Relaxed structures from a DFT study of interstitial Zn in YOF (R-3m)

They can include metastable forms and reference structures, such as a clean host or a free molecule. Learned potentials proposed many of the starting structures, and made any amorphous part.

A periodic cell (F22O22Y22Zn, charge +2), relaxed in r2SCAN:
67
Lattice="7.5924 -6.5752 0 -7.5924 -2.1917 6.2998 -1.8981 -7.6711 -6.2998" pbc="T T T"
F 0.006 -8.68 -5.699
Y 3.791 -13.122 -4.571
Y -2.036 -9.773 -4.529
Y 2.021 -9.769 -4.524
O -0.009 -10.93 -4.41
O 3.81 -10.931 -4.01
O -1.917 -7.642 -4.011
O 1.91 -7.639 -3.994
O 0.009 -13.057 -2.328
O -1.859 -9.882 -2.322
O 1.834 -9.881 -2.315
O 5.679 -9.863 -2.301
O -5.691 -9.839 -2.305
O -3.806 -6.553 -2.306
O -0.019 -6.586 -2.322
Y -0.124 -4.456 -1.786
Y 3.78 -10.953 -1.735
Y -3.795 -10.946 -1.734
Y -0.016 -10.937 -1.67
Y -1.913 -7.667 -1.735
Y 1.886 -7.666 -1.731
Y 5.695 -7.674 -1.744
Y -5.672 -7.643 -1.744
F -1.914 -12.043 -0.68
F 1.901 -12.042 -0.651
F -3.776 -8.763 -0.716
F 3.765 -8.77 -0.715
F -7.591 -8.673 -0.73
F -0.02 -8.735 -0.678
F -1.934 -5.498 -0.715
F -5.657 -12.028 -0.614
F 1.89 -5.532 -0.631
F -0.028 -2.165 -0.616
Zn 1.897 -3.256 -0.013
F -0.005 -10.948 0.64
F -0.045 -4.406 0.606
F 3.822 -4.402 0.61
F -1.875 -14.221 0.705
F -3.769 -10.917 0.695
F -5.677 -7.675 0.667
F 1.891 -7.723 0.713
F 5.646 -7.652 0.683
F -1.921 -7.646 0.704
F -3.784 -4.375 0.671
Y -1.884 -12.037 1.723
Y -0.029 -8.766 1.726
Y 3.787 -8.776 1.714
Y -7.585 -8.745 1.712
Y -3.789 -8.746 1.718
Y -5.682 -5.478 1.663
Y -1.903 -5.466 1.72
Y 1.898 -5.612 1.769
O -1.893 -9.86 2.288
O 1.887 -9.921 2.307
O -0.009 -6.577 2.295
O 3.797 -6.584 2.291
O -7.536 -6.533 2.303
O -3.838 -6.534 2.312
O -1.921 -3.278 2.296
O -3.78 -8.776 3.996
O -0.005 -8.737 3.995
O -1.883 -5.462 3.99
O -5.691 -5.471 4.379
Y -3.666 -6.645 4.519
Y -5.698 -3.121 4.508
Y 0.006 -6.537 4.568
F -1.851 -7.664 5.598

A periodic cell (F22O22Y22Zn), relaxed in r2SCAN:
67
Lattice="7.5924 -6.5752 0 -7.5924 -2.1917 6.2998 -1.8981 -7.6711 -6.2998" pbc="T T T"
F 0.004 -8.629 -5.581
Y 3.797 -13.159 -4.546
Y -1.946 -9.835 -4.506
Y 1.94 -9.842 -4.504
O 3.804 -10.955 -3.989
O -1.908 -7.672 -3.984
O 1.911 -7.67 -3.992
O -0.005 -10.956 -3.884
O -0.009 -13.16 -2.261
O -5.702 -9.851 -2.303
O 1.915 -9.868 -2.262
O 5.684 -9.87 -2.312
O -1.909 -9.849 -2.258
O -3.806 -6.581 -2.284
O -0.014 -6.577 -2.31
Y 5.689 -7.666 -1.757
Y -0.045 -4.404 -1.796
Y -3.798 -10.956 -1.734
Y -0.004 -10.958 -1.688
Y 3.804 -10.965 -1.726
Y -5.699 -7.677 -1.724
Y -1.904 -7.664 -1.722
Y 1.902 -7.678 -1.736
F -1.912 -12.06 -0.681
F 1.897 -12.059 -0.693
F -5.58 -11.981 -0.719
F -7.605 -8.757 -0.71
F -3.811 -8.771 -0.675
F 0.011 -8.759 -0.686
F 3.811 -8.753 -0.686
F 1.901 -5.624 -0.722
F -1.918 -5.492 -0.722
F -0.13 -2.113 -0.716
Zn 1.897 -3.298 0.01
F -1.919 -14.263 0.685
F -3.782 -10.954 0.714
F -0.003 -10.959 0.688
F -5.71 -7.683 0.681
F -1.886 -7.671 0.672
F 1.903 -7.684 0.711
F 5.668 -7.651 0.728
F -0.137 -4.45 0.709
F 3.927 -4.458 0.708
F -3.785 -4.382 0.676
Y -1.907 -12.054 1.724
Y -7.6 -8.765 1.733
Y -3.791 -8.776 1.718
Y 0.001 -8.767 1.721
Y 3.796 -8.76 1.728
Y -5.696 -5.483 1.683
Y -1.903 -5.486 1.732
Y 1.895 -5.533 1.796
O -1.892 -9.863 2.279
O 1.903 -9.857 2.259
O -7.615 -6.575 2.258
O -3.79 -6.594 2.253
O 0.001 -6.589 2.301
O 3.782 -6.581 2.318
O -1.91 -3.28 2.313
O -5.692 -5.488 3.876
O -3.788 -8.77 3.979
O 0.01 -8.764 3.977
O -1.894 -5.492 3.989
Y -3.759 -6.609 4.503
Y -5.694 -3.247 4.506
Y -0.006 -6.588 4.571
F -1.874 -7.701 5.572

A periodic cell (F22O22Y22Zn, charge +1, atomic moments summing to 0.9 μB), relaxed in r2SCAN:
67
Lattice="7.5924 -6.5752 0 -7.5924 -2.1917 6.2998 -1.8981 -7.6711 -6.2998" pbc="T T T"
F -0.003 -8.699 -5.617
Y 3.794 -13.145 -4.55
Y -1.99 -9.807 -4.505
Y 1.983 -9.815 -4.501
O -0.004 -10.959 -4.058
O 3.807 -10.954 -3.993
O -1.913 -7.66 -3.991
O 1.907 -7.663 -3.994
O -0.001 -13.142 -2.278
O -5.694 -9.85 -2.301
O -1.9 -9.865 -2.281
O 1.892 -9.869 -2.279
O 5.681 -9.871 -2.309
O -3.802 -6.574 -2.282
O -0.013 -6.587 -2.309
Y 5.692 -7.681 -1.753
Y -0.087 -4.433 -1.802
Y -3.804 -10.964 -1.728
Y -0.005 -10.959 -1.724
Y 3.793 -10.965 -1.717
Y -5.68 -7.667 -1.716
Y -1.905 -7.67 -1.72
Y 1.897 -7.671 -1.727
F -1.911 -12.055 -0.688
F 1.896 -12.054 -0.67
F -5.64 -12.024 -0.682
F -7.599 -8.752 -0.706
F -3.8 -8.777 -0.682
F 0.002 -8.763 -0.689
F 3.799 -8.763 -0.688
F 1.899 -5.552 -0.683
F -1.912 -5.489 -0.708
F -0.064 -2.156 -0.68
Zn 1.896 -3.291 0.006
F -1.906 -14.254 0.685
F -3.787 -10.955 0.703
F -0.002 -10.963 0.665
F -5.7 -7.679 0.685
F -1.898 -7.665 0.679
F 1.899 -7.692 0.705
F 5.672 -7.657 0.712
F -3.787 -4.387 0.684
F -0.064 -4.416 0.676
F 3.857 -4.419 0.677
Y -1.898 -12.052 1.715
Y -7.595 -8.771 1.724
Y -3.793 -8.771 1.717
Y -0.018 -8.777 1.714
Y 3.797 -8.771 1.722
Y -5.694 -5.483 1.72
Y -1.895 -5.479 1.726
Y 1.897 -5.586 1.8
O -1.897 -9.869 2.279
O 1.895 -9.876 2.275
O -7.591 -6.574 2.273
O -3.798 -6.577 2.276
O -0.005 -6.592 2.299
O 3.796 -6.587 2.312
O -1.914 -3.287 2.307
O -3.785 -8.781 3.989
O -0.004 -8.76 3.984
O -5.695 -5.485 4.049
O -1.888 -5.486 3.991
Y -3.713 -6.634 4.502
Y -5.698 -3.19 4.498
Y -0.006 -6.577 4.576
F -1.881 -7.691 5.587

A periodic cell (F44O44Y44Zn, charge +2), relaxed in r2SCAN:
133
Lattice="-1.8981 -1.0959 12.5995 -11.3886 2.1917 -6.2998 3.7962 -10.9587 -6.2998" pbc="T T T"
O -7.6 -8.762 -10.308
O -5.685 -7.695 -8.601
O -7.594 -4.384 -8.227
Y -5.561 -5.561 -8.081
Y -7.598 -8.792 -8.035
Y -3.775 -8.785 -8.03
F -1.888 -9.864 -6.975
F -3.767 -6.592 -6.998
F -7.597 -6.613 -6.927
F -9.514 -3.27 -6.914
Zn -7.592 -4.373 -6.302
F -9.522 -5.499 -5.675
F -5.669 -5.505 -5.678
F -7.587 -2.149 -5.678
F -7.59 -8.799 -5.598
F -3.801 -8.766 -5.61
F 0.022 -8.748 -5.591
F -1.893 -5.48 -5.609
F -9.494 1.112 -5.615
Y -1.895 -9.86 -4.562
Y 1.89 -9.881 -4.578
Y -3.779 -6.589 -4.561
Y -0.016 -6.566 -4.574
Y -7.587 0.025 -4.561
Y -7.595 -6.728 -4.518
Y -9.625 -3.207 -4.514
Y -5.556 -3.206 -4.516
O -7.591 -4.378 -4.38
O -5.689 -7.686 -3.994
O -1.901 -7.667 -4.007
O 1.941 -7.646 -3.982
O -3.775 -4.385 -3.998
O -9.499 -1.073 -3.996
O -5.68 -1.076 -3.995
O -5.693 -9.852 -2.288
O -1.904 -9.856 -2.292
O 1.884 -9.884 -2.301
O -3.807 -6.573 -2.29
O -0.021 -6.573 -2.297
O -7.601 -6.514 -2.31
O -9.439 -3.319 -2.308
O -5.738 -3.314 -2.313
O -1.895 -3.292 -2.288
O -11.386 -0.001 -2.289
O -7.585 -0.006 -2.288
O -3.792 0.005 -2.284
Y 1.761 -7.754 -1.778
Y -9.513 -7.681 -1.727
Y -5.687 -7.673 -1.718
Y -1.921 -7.671 -1.729
Y -7.584 -4.379 -1.667
Y -3.78 -4.394 -1.721
Y -0.018 -4.37 -1.735
Y -9.485 -1.079 -1.718
Y -5.686 -1.078 -1.718
Y -1.901 -1.099 -1.734
F -3.81 -8.751 -0.675
F -0.03 -8.783 -0.698
F -7.599 -8.733 -0.702
F -5.694 -5.479 -0.679
F -1.903 -5.479 -0.685
F -7.589 -2.191 -0.68
F -3.819 -2.211 -0.704
F 0.004 -2.192 -0.686
F -9.488 1.081 -0.681
F -9.49 -5.477 -0.646
F 0.002 -10.956 0.689
F -9.495 -7.671 0.685
F -5.724 -7.657 0.707
F -1.897 -7.668 0.692
F -7.591 -4.385 0.654
F -3.803 -4.388 0.687
F -0.027 -4.368 0.7
F -9.485 -1.127 0.705
F -5.698 -1.101 0.686
F -1.908 -1.096 0.678
Y -7.598 -8.783 1.722
Y -3.796 -8.766 1.743
Y -0.018 -8.774 1.741
Y -9.5 -5.484 1.678
Y -5.679 -5.474 1.731
Y -1.925 -5.475 1.736
Y -11.398 -2.188 1.72
Y -7.569 -2.18 1.73
Y -3.797 -2.191 1.73
Y -0.021 -2.174 1.733
Y -9.479 1.071 1.743
O -5.696 -9.862 2.292
O -1.891 -9.855 2.299
O 1.888 -9.882 2.301
O -3.801 -6.574 2.293
O -0.019 -6.571 2.303
O -7.643 -6.545 2.313
O -9.482 -3.343 2.311
O -5.701 -3.295 2.288
O -1.906 -3.283 2.294
O -11.39 -0.009 2.292
O -7.587 -0.004 2.292
O -3.801 -0.006 2.288
O -3.788 -8.772 4.01
O 0.007 -8.759 4.016
O -5.675 -5.484 4.002
O -1.893 -5.48 4.012
O -11.396 -2.176 3.998
O -7.58 -2.173 4.003
O -3.803 -2.2 4.005
Y -9.489 -3.129 4.516
Y -1.897 -9.864 4.574
Y -3.77 -6.58 4.569
Y -0.015 -6.581 4.575
Y -5.675 -3.281 4.563
Y -1.898 -3.288 4.561
Y -11.4 0.026 4.561
Y -7.582 0.027 4.572
Y -3.815 -0.024 4.563
F 0.003 -10.954 5.618
F -1.891 -7.668 5.618
F -3.797 -4.387 5.613
F 0.03 -4.398 5.597
F -9.493 -1.06 5.6
F -5.695 -1.098 5.614
F -1.902 -1.1 5.611
F -7.564 -4.374 5.682
F -0.001 -6.575 6.984
F -5.666 -3.272 7
F -1.884 -3.303 6.978
F -7.588 0.004 6.992
Y -3.773 -4.383 8.033
Y -5.676 -1.072 8.04
Y -1.909 -1.121 8.032
O -1.888 -5.481 8.594
O -3.79 -2.199 8.595
O -1.904 -1.092 10.312

A periodic cell (F44O44Y44Zn), relaxed in r2SCAN:
133
Lattice="-1.8981 -1.0959 12.5995 -11.3886 2.1917 -6.2998 3.7962 -10.9587 -6.2998" pbc="T T T"
O -7.593 -8.771 -10.317
O -7.592 -4.385 -8.736
O -5.681 -7.684 -8.619
Y -7.596 -8.788 -8.051
Y -5.649 -5.509 -8.102
Y -3.789 -8.766 -8.037
F -1.903 -9.862 -6.987
F -7.592 -6.726 -7.026
F -3.771 -6.589 -7.022
F -9.621 -3.211 -7.021
Zn -7.591 -4.387 -6.293
F -7.595 -8.792 -5.581
F -3.802 -8.761 -5.618
F -0.011 -8.775 -5.632
F -5.563 -5.552 -5.579
F -1.907 -5.478 -5.615
F -7.59 -2.046 -5.57
F -9.487 1.084 -5.608
Y -5.696 -9.867 -4.565
Y -1.9 -9.865 -4.573
Y 1.891 -9.874 -4.586
Y -3.779 -6.586 -4.552
Y -0.011 -6.575 -4.585
Y -7.594 -6.634 -4.498
Y -9.542 -3.258 -4.498
Y -5.645 -3.258 -4.496
Y -7.591 0.02 -4.55
O 1.877 -7.684 -4.051
O -5.691 -7.686 -3.984
O -1.891 -7.683 -4.013
O -3.779 -4.378 -3.98
O -9.506 -1.084 -3.981
O -5.679 -1.083 -3.977
O -7.594 -4.384 -3.869
O -5.693 -9.862 -2.293
O -1.904 -9.87 -2.304
O 1.883 -9.874 -2.322
O -7.592 -6.602 -2.252
O -3.792 -6.578 -2.283
O -0.017 -6.581 -2.319
O -9.513 -3.275 -2.253
O -5.675 -3.274 -2.25
O -1.907 -3.276 -2.287
O -11.397 -0.013 -2.29
O -7.594 0.003 -2.284
O -3.791 0.003 -2.279
Y 1.851 -7.698 -1.802
Y -9.499 -7.684 -1.719
Y -5.685 -7.681 -1.716
Y -1.9 -7.679 -1.737
Y -7.592 -4.383 -1.683
Y -3.786 -4.385 -1.714
Y -0.018 -4.373 -1.749
Y -9.497 -1.085 -1.716
Y -5.689 -1.084 -1.714
Y -1.898 -1.094 -1.727
F -7.589 -8.785 -0.677
F -3.787 -8.775 -0.686
F -0.026 -8.784 -0.721
F -9.495 -5.481 -0.704
F -5.689 -5.479 -0.679
F -1.892 -5.481 -0.685
F -7.595 -2.187 -0.679
F -3.788 -2.185 -0.668
F 0.004 -2.199 -0.682
F -9.497 1.107 -0.691
F 0 -10.955 0.688
F -9.49 -7.677 0.677
F -5.679 -7.677 0.675
F -1.891 -7.673 0.687
F 1.762 -7.746 0.723
F -7.589 -4.381 0.701
F -3.791 -4.384 0.688
F -0.028 -4.371 0.721
F -9.495 -1.079 0.677
F -5.696 -1.093 0.685
F -1.895 -1.098 0.686
Y -7.588 -8.778 1.716
Y -3.794 -8.769 1.73
Y -9.493 -5.48 1.68
Y -5.681 -5.479 1.719
Y -1.906 -5.475 1.74
Y -11.398 -2.183 1.717
Y -7.586 -2.18 1.719
Y -3.794 -2.189 1.731
Y -0.009 -2.194 1.736
Y -0.022 -8.779 1.75
O -5.688 -9.851 2.288
O -1.912 -9.873 2.295
O 1.891 -9.882 2.319
O -7.571 -6.588 2.251
O -3.791 -6.58 2.285
O -0.022 -6.569 2.32
O -9.493 -3.262 2.252
O -5.687 -3.284 2.284
O -1.909 -3.285 2.298
O -11.392 -0.002 2.293
O -7.594 0.006 2.28
O -3.802 -0.003 2.279
O -3.788 -8.77 4.001
O -0.009 -8.771 4.016
O -5.676 -5.485 3.981
O -1.907 -5.475 4.016
O -11.393 -2.178 3.983
O -7.588 -2.173 3.98
O -3.785 -2.182 4.004
Y -5.675 -3.276 4.55
Y -9.49 -3.236 4.5
Y -1.902 -9.866 4.569
Y -3.792 -6.58 4.56
Y -0.016 -6.575 4.58
Y -1.903 -3.286 4.569
Y -11.388 0.002 4.565
Y -7.593 0.005 4.56
Y -3.803 -0.002 4.559
F 0 -10.962 5.614
F -1.906 -7.672 5.611
F -3.805 -4.382 5.614
F -0.017 -4.377 5.623
F -7.463 -4.306 5.575
F -9.491 -1.075 5.583
F -5.695 -1.099 5.612
F -1.898 -1.087 5.614
F -0.007 -6.575 6.977
F -5.672 -3.272 7.021
F -1.908 -3.279 6.985
F -7.595 -0.009 6.985
Y -3.795 -4.376 8.036
Y -5.689 -1.094 8.04
Y -1.9 -1.102 8.039
O -1.904 -5.477 8.582
O -3.792 -2.186 8.602
O -1.898 -1.103 10.319

A periodic cell (F44O44Y44Zn, charge +1, atomic moments summing to 0.9 μB), relaxed in r2SCAN:
133
Lattice="-1.8981 -1.0959 12.5995 -11.3886 2.1917 -6.2998 3.7962 -10.9587 -6.2998" pbc="T T T"
O -7.595 -8.765 -10.312
O -5.685 -7.688 -8.613
O -7.592 -4.384 -8.559
Y -5.608 -5.532 -8.106
Y -7.596 -8.782 -8.041
Y -3.787 -8.776 -8.036
F -1.898 -9.862 -6.986
F -7.592 -6.642 -6.984
F -3.782 -6.584 -7.009
F -9.548 -3.252 -6.981
Zn -7.59 -4.384 -6.292
F -7.595 -8.782 -5.595
F -3.802 -8.762 -5.618
F -0.002 -8.764 -5.617
F -9.551 -5.511 -5.617
F -5.636 -5.513 -5.619
F -1.904 -5.479 -5.616
F -7.591 -2.125 -5.614
F -9.487 1.093 -5.613
Y -5.688 -9.875 -4.565
Y -1.901 -9.862 -4.571
Y 1.893 -9.875 -4.585
Y -3.786 -6.585 -4.561
Y -0.014 -6.569 -4.584
Y -7.59 0.016 -4.56
Y -7.595 -6.681 -4.495
Y -9.58 -3.233 -4.496
Y -5.602 -3.235 -4.497
O -5.689 -7.687 -3.989
O -1.899 -7.673 -4.013
O 1.896 -7.67 -4.025
O -7.593 -4.384 -4.049
O -3.777 -4.383 -3.989
O -9.502 -1.079 -3.988
O -5.681 -1.079 -3.988
O -5.694 -9.862 -2.291
O -1.9 -9.862 -2.299
O 1.885 -9.877 -2.312
O -7.595 -6.575 -2.274
O -3.799 -6.576 -2.289
O -0.019 -6.575 -2.311
O -9.49 -3.287 -2.275
O -5.693 -3.288 -2.277
O -1.898 -3.285 -2.288
O -11.393 -0.002 -2.288
O -7.591 -0.001 -2.289
O -3.792 0.003 -2.284
Y 1.809 -7.721 -1.804
Y -9.505 -7.678 -1.714
Y -5.684 -7.679 -1.716
Y -1.911 -7.673 -1.735
Y -7.592 -4.383 -1.726
Y -3.783 -4.39 -1.717
Y -0.011 -4.373 -1.741
Y -9.491 -1.08 -1.716
Y -5.69 -1.082 -1.716
Y -1.897 -1.097 -1.73
F -7.594 -8.767 -0.685
F -3.795 -8.767 -0.686
F -0.016 -8.775 -0.706
F -9.489 -5.476 -0.677
F -5.696 -5.477 -0.69
F -1.894 -5.479 -0.685
F -7.592 -2.194 -0.69
F -3.796 -2.195 -0.684
F 0.004 -2.197 -0.683
F -9.495 1.099 -0.687
F 0 -10.953 0.687
F -9.491 -7.668 0.688
F -5.694 -7.671 0.682
F -1.893 -7.671 0.686
F -7.593 -4.385 0.673
F -3.796 -4.386 0.684
F -0.016 -4.375 0.708
F -9.49 -1.095 0.684
F -5.697 -1.096 0.681
F -1.899 -1.097 0.685
Y -7.592 -8.782 1.715
Y -3.794 -8.768 1.732
Y -0.015 -8.771 1.743
Y -9.491 -5.479 1.723
Y -5.684 -5.474 1.712
Y -1.913 -5.478 1.737
Y -11.399 -2.184 1.716
Y -7.579 -2.185 1.713
Y -3.796 -2.19 1.73
Y -0.011 -2.182 1.735
O -5.691 -9.86 2.287
O -1.899 -9.861 2.295
O 1.887 -9.879 2.314
O -7.592 -6.575 2.272
O -3.797 -6.577 2.285
O -0.019 -6.571 2.315
O -9.488 -3.287 2.272
O -5.694 -3.289 2.282
O -1.903 -3.285 2.295
O -11.39 -0.001 2.291
O -7.592 0 2.284
O -3.801 -0.002 2.283
O -3.793 -8.768 4.003
O -0.001 -8.765 4.016
O -5.677 -5.482 3.984
O -1.899 -5.477 4.014
O -11.394 -2.177 3.988
O -7.582 -2.176 3.985
O -3.796 -2.192 4.004
Y -9.488 -3.186 4.495
Y -1.899 -9.864 4.569
Y -3.783 -6.576 4.562
Y -0.012 -6.579 4.586
Y -5.681 -3.282 4.555
Y -1.902 -3.286 4.567
Y -11.396 0.011 4.565
Y -7.586 0.012 4.562
Y -3.806 -0.012 4.562
F 0.001 -10.958 5.617
F -1.9 -7.669 5.615
F -7.533 -4.35 5.615
F -3.803 -4.383 5.614
F 0 -4.382 5.615
F -9.489 -1.082 5.595
F -5.695 -1.1 5.611
F -1.901 -1.091 5.614
F 0 -6.576 6.987
F -5.679 -3.278 7.005
F -1.9 -3.286 6.984
F -7.591 -0.003 6.984
Y -3.783 -4.381 8.033
Y -5.684 -1.082 8.037
Y -1.906 -1.108 8.036
O -1.896 -5.478 8.587
O -3.795 -2.192 8.597
O -1.9 -1.096 10.315

A periodic cell (F22O22Y22Zn), relaxed in r2SCAN:
67
Lattice="7.5924 -6.5752 0 -7.5924 -2.1917 6.2998 -1.8981 -7.6711 -6.2998" pbc="T T T"
F -0.013 -8.786 -5.623
Y 3.79 -13.185 -4.573
Y -1.902 -9.87 -4.569
Y 1.849 -9.886 -4.593
O 3.8 -11.066 -4.041
O -0.022 -10.974 -4.022
O -1.904 -7.685 -4.009
O 1.802 -7.616 -4.046
Zn 3.829 -8.777 -3.114
O 0.006 -13.161 -2.299
O -5.688 -9.87 -2.288
O -1.906 -9.869 -2.293
O 5.762 -9.897 -2.254
O -3.804 -6.615 -2.286
O -0.033 -6.564 -2.28
O 1.812 -9.914 -2.249
Y 3.786 -11.057 -1.689
Y -3.798 -10.955 -1.739
Y -0.023 -10.977 -1.734
Y -5.702 -7.69 -1.734
Y -1.905 -7.684 -1.734
Y 1.833 -7.634 -1.705
Y 5.783 -7.614 -1.689
Y 0.013 -4.384 -1.729
F -5.708 -12.051 -0.675
F -1.881 -12.075 -0.686
F 1.908 -12.084 -0.686
F -7.572 -8.767 -0.678
F -3.796 -8.757 -0.682
F -0.023 -8.749 -0.673
F -1.923 -5.495 -0.679
F 1.877 -5.479 -0.68
F 0.018 -2.17 -0.684
F 3.784 -8.758 -0.591
F -3.781 -10.962 0.573
F -1.875 -14.243 0.666
F 0.021 -10.973 0.662
F -5.676 -7.652 0.676
F 1.881 -7.65 0.675
F 5.714 -7.675 0.669
F -1.912 -7.648 0.682
F -3.802 -4.397 0.676
F -0.014 -4.381 0.668
F 3.775 -4.391 0.669
Y -1.837 -12.089 1.685
Y -7.62 -8.76 1.724
Y 3.798 -8.772 1.726
Y -3.798 -8.705 1.702
Y 0.028 -8.746 1.723
Y -5.688 -5.473 1.734
Y -1.892 -5.471 1.731
Y 1.899 -5.484 1.728
O 1.908 -9.858 2.286
O -1.803 -9.813 2.26
O -7.573 -6.576 2.281
O -0.001 -6.561 2.29
O 3.788 -6.59 2.284
O -3.793 -6.547 2.287
O -1.903 -3.285 2.276
O -3.783 -8.669 4.049
O 0.04 -8.74 4.018
O -5.692 -5.469 4.006
O -1.89 -5.469 4.008
Y 0.009 -6.56 4.561
Y -3.794 -6.544 4.57
Y -5.678 -3.285 4.565
F -1.863 -7.662 5.629

A periodic cell (F22O22Y22Zn), relaxed in r2SCAN:
67
Lattice="7.5924 -6.5752 0 -7.5924 -2.1917 6.2998 -1.8981 -7.6711 -6.2998" pbc="T T T"
F -0.034 -8.764 -5.623
Y 3.778 -13.139 -4.561
Y -1.936 -9.832 -4.572
Y 1.884 -9.832 -4.576
O 3.76 -10.953 -4.005
O -0.027 -10.902 -4.018
O -1.921 -7.662 -3.999
O 1.878 -7.668 -4.016
O -0.006 -13.098 -2.285
O -1.914 -9.858 -2.293
O 1.877 -9.86 -2.291
O 5.665 -9.881 -2.296
O -3.788 -6.565 -2.273
O -0.01 -6.58 -2.278
O -5.599 -9.883 -2.236
Y -3.792 -10.972 -1.73
Y 3.774 -10.951 -1.732
Y -0.02 -10.943 -1.731
Y -1.892 -7.671 -1.722
Y 1.87 -7.677 -1.733
Y 5.633 -7.7 -1.719
Y -0.031 -4.379 -1.747
Y -5.605 -7.643 -1.65
F -5.738 -12.053 -0.688
F -1.929 -12.079 -0.683
F 1.895 -12.057 -0.672
F -0.038 -8.781 -0.682
F 3.776 -8.799 -0.67
F -3.769 -8.739 -0.654
F -1.9 -5.487 -0.675
F 1.873 -5.454 -0.684
F -0.026 -2.199 -0.688
F -7.631 -8.748 -0.57
F 1.871 -7.671 0.582
F -1.956 -14.239 0.693
F -3.824 -10.963 0.672
F -0.053 -10.975 0.662
F -5.689 -7.69 0.676
F -1.899 -7.682 0.707
F 5.671 -7.678 0.689
F -3.794 -4.403 0.667
F -0.012 -4.343 0.658
F 3.752 -4.33 0.673
Y 1.87 -5.309 1.62
Y -1.928 -12.064 1.736
Y -7.616 -8.781 1.739
Y -3.807 -8.777 1.749
Y -0.037 -8.802 1.736
Y 3.793 -8.813 1.722
Y -5.723 -5.527 1.729
Y -1.934 -5.48 1.723
O 1.876 -9.999 2.233
O -1.942 -9.891 2.288
O -7.631 -6.595 2.28
O -3.817 -6.593 2.292
O -0.055 -6.5 2.264
O 3.803 -6.513 2.252
O -1.903 -3.3 2.28
Zn 1.898 -7.471 3.134
O -3.835 -8.772 4.02
O -5.731 -5.497 4.01
O -1.95 -5.484 4.017
O -0.156 -8.803 4.061
Y -3.841 -6.567 4.555
Y -0.121 -6.562 4.633
Y -5.725 -3.278 4.551
F -1.969 -7.647 5.656

A periodic cell (F22O22Y22Zn, charge +2), relaxed in HSE06:
67
Lattice="7.5924 -6.5752 0 -7.5924 -2.1917 6.2998 -1.8981 -7.6711 -6.2998" pbc="T T T"
F 0.007 -8.683 -5.699
Y 3.792 -13.122 -4.565
Y -2.036 -9.771 -4.531
Y 2.022 -9.767 -4.523
O -0.009 -10.93 -4.406
O 3.805 -10.932 -4.001
O -1.921 -7.647 -4.003
O 1.91 -7.64 -3.988
O 0.007 -13.057 -2.334
O -1.861 -9.883 -2.33
O 1.834 -9.883 -2.323
O 5.681 -9.865 -2.31
O -5.691 -9.835 -2.312
O -3.808 -6.552 -2.311
O -0.016 -6.581 -2.325
Y 5.694 -7.676 -1.751
Y -0.127 -4.454 -1.788
Y -3.801 -10.952 -1.737
Y 3.785 -10.953 -1.739
Y -0.015 -10.936 -1.672
Y -1.91 -7.66 -1.742
Y 1.889 -7.663 -1.737
Y -5.668 -7.642 -1.748
F -1.913 -12.042 -0.689
F 1.901 -12.042 -0.655
F -3.773 -8.764 -0.724
F 3.764 -8.771 -0.721
F -7.591 -8.676 -0.74
F -0.02 -8.736 -0.686
F -1.932 -5.497 -0.719
F -5.66 -12.029 -0.617
F 1.89 -5.53 -0.633
F -0.025 -2.163 -0.621
Zn 1.897 -3.258 -0.013
F -0.006 -10.949 0.645
F -0.043 -4.402 0.609
F 3.82 -4.401 0.614
F -1.873 -14.221 0.711
F -3.77 -10.917 0.701
F -5.679 -7.677 0.676
F 1.891 -7.723 0.722
F 5.644 -7.652 0.689
F -1.923 -7.646 0.71
F -3.784 -4.375 0.678
Y -1.89 -12.036 1.728
Y -7.591 -8.754 1.722
Y -3.786 -8.754 1.726
Y -0.032 -8.766 1.731
Y 3.79 -8.777 1.72
Y -5.682 -5.474 1.668
Y -1.899 -5.463 1.725
Y 1.897 -5.611 1.771
O -1.89 -9.861 2.294
O 1.886 -9.921 2.311
O -0.005 -6.576 2.302
O 3.794 -6.582 2.3
O -7.532 -6.534 2.309
O -3.84 -6.536 2.318
O -1.917 -3.275 2.305
O -3.779 -8.77 3.99
O -0.004 -8.736 3.986
O -1.884 -5.464 3.981
O -5.691 -5.475 4.376
Y -3.663 -6.642 4.518
Y -5.697 -3.124 4.502
Y 0 -6.538 4.563
F -1.852 -7.665 5.593

A periodic cell (F22O22Y22Zn, charge +1, net moment 1 μB), relaxed in HSE06:
67
Lattice="7.5924 -6.5752 0 -7.5924 -2.1917 6.2998 -1.8981 -7.6711 -6.2998" pbc="T T T"
F -0.003 -8.7 -5.614
Y 3.794 -13.145 -4.542
Y -1.99 -9.807 -4.497
Y 1.983 -9.815 -4.493
O -0.004 -10.959 -4.053
O 3.807 -10.954 -3.988
O -1.913 -7.66 -3.986
O 1.907 -7.663 -3.989
O -0.001 -13.143 -2.283
O -5.694 -9.85 -2.306
O -1.9 -9.865 -2.286
O 1.892 -9.869 -2.284
O 5.681 -9.871 -2.314
O -3.802 -6.574 -2.287
O -0.013 -6.587 -2.314
Y 5.692 -7.681 -1.76
Y -0.086 -4.433 -1.809
Y -3.804 -10.964 -1.736
Y -0.005 -10.959 -1.732
Y 3.793 -10.965 -1.725
Y -5.68 -7.667 -1.724
Y -1.905 -7.67 -1.727
Y 1.897 -7.671 -1.735
F -1.911 -12.055 -0.691
F 1.896 -12.053 -0.674
F -5.64 -12.023 -0.686
F -7.598 -8.752 -0.71
F -3.799 -8.777 -0.685
F 0.002 -8.763 -0.693
F 3.799 -8.763 -0.692
F 1.899 -5.552 -0.686
F -1.912 -5.488 -0.711
F -0.064 -2.156 -0.684
Zn 1.896 -3.291 0.006
F -1.906 -14.254 0.688
F -3.788 -10.955 0.707
F -0.002 -10.963 0.669
F -5.7 -7.679 0.689
F -1.898 -7.666 0.683
F 1.899 -7.693 0.708
F 5.672 -7.657 0.716
F -3.787 -4.387 0.687
F -0.064 -4.417 0.68
F 3.857 -4.419 0.681
Y -1.898 -12.052 1.722
Y -7.595 -8.771 1.732
Y -3.793 -8.771 1.725
Y -0.018 -8.777 1.722
Y 3.797 -8.771 1.729
Y -5.694 -5.483 1.728
Y -1.895 -5.479 1.734
Y 1.897 -5.586 1.808
O -1.897 -9.869 2.284
O 1.895 -9.876 2.281
O -7.591 -6.573 2.278
O -3.798 -6.577 2.281
O -0.005 -6.592 2.304
O 3.796 -6.587 2.318
O -1.914 -3.286 2.312
O -3.785 -8.781 3.984
O -0.004 -8.76 3.979
O -5.695 -5.485 4.044
O -1.888 -5.486 3.986
Y -3.712 -6.634 4.494
Y -5.698 -3.19 4.49
Y -0.006 -6.577 4.569
F -1.881 -7.69 5.583
